Relaxed structures: NdCoAuSi3

In NdCoAuSi3, every Co atom was replaced by Fe, Ni or Ir. Each began in the structure of NdCoAuSi3, and the atoms and the lattice relaxed within its symmetry.

NdIrAuSi3 (P-6m2), spin-polarized, unstable to distortion according to a learned potential, relaxed in LAK (VASP):
{"group": "P-6m2", "cell": {"a": 5.506, "c": 4.052}, "sites": [["Au", "1c", "1/3", "2/3", 0], ["Ir", "1a", 0, 0, 0], ["Nd", "1e", "2/3", "1/3", 0], ["Si", "3k", 0.1603, 0.3206, 0.5]]}
